Relaxed structures: FeTaSe4

In FeTaSe4, the spins of the Fe atoms were started parallel, alternating in sign from one plane of Fe to the next, or absent. The atoms, the lattice and the sizes of the moments relaxed in each state.

FeTaSe4 (P-6m2), spins ferromagnetic, relaxed in rVV10:
{"group": "P-6m2", "cell": {"a": 3.448, "c": 12.458}, "sites": [["Fe", "1a", 0, 0, 0], ["Se", "2g", 0, 0, 0.3629], ["Se", "2h", "1/3", "2/3", 0.1162], ["Ta", "1d", "1/3", "2/3", 0.5]]}

FeTaSe4 (P-6m2), spins alternating (0001) planes, relaxed in rVV10:
{"group": "P-6m2", "cell": {"a": 3.447, "c": 12.453}, "sites": [["Fe", "1a", 0, 0, 0], ["Se", "2g", 0, 0, 0.3629], ["Se", "2h", "1/3", "2/3", 0.116], ["Ta", "1d", "1/3", "2/3", 0.5]]}

FeTaSe4 (started in P-6m2), spins alternating (10-10) planes, relaxed in rVV10:
{"group": "Pmm2", "cell": {"a": 3.464, "b": 12.362, "c": 5.995}, "sites": [["Fe", "1a", 0, 0, 0.6687], ["Fe", "1c", 0.5, 0, 0.1684], ["Se", "2g", 0, 0.1155, 0.3333], ["Se", "2g", 0, 0.3623, 0.6662], ["Se", "2h", 0.5, 0.1155, 0.8332], ["Se", "2h", 0.5, 0.3623, 0.1662], ["Ta", "1b", 0, 0.5, 0.3326], ["Ta", "1d", 0.5, 0.5, 0.8326]]}

FeTaSe4 (P-6m2), no spin, relaxed in rVV10:
{"group": "P-6m2", "cell": {"a": 3.434, "c": 12.373}, "sites": [["Fe", "1a", 0, 0, 0], ["Se", "2g", 0, 0, 0.3615], ["Se", "2h", "1/3", "2/3", 0.1149], ["Ta", "1d", "1/3", "2/3", 0.5]]}
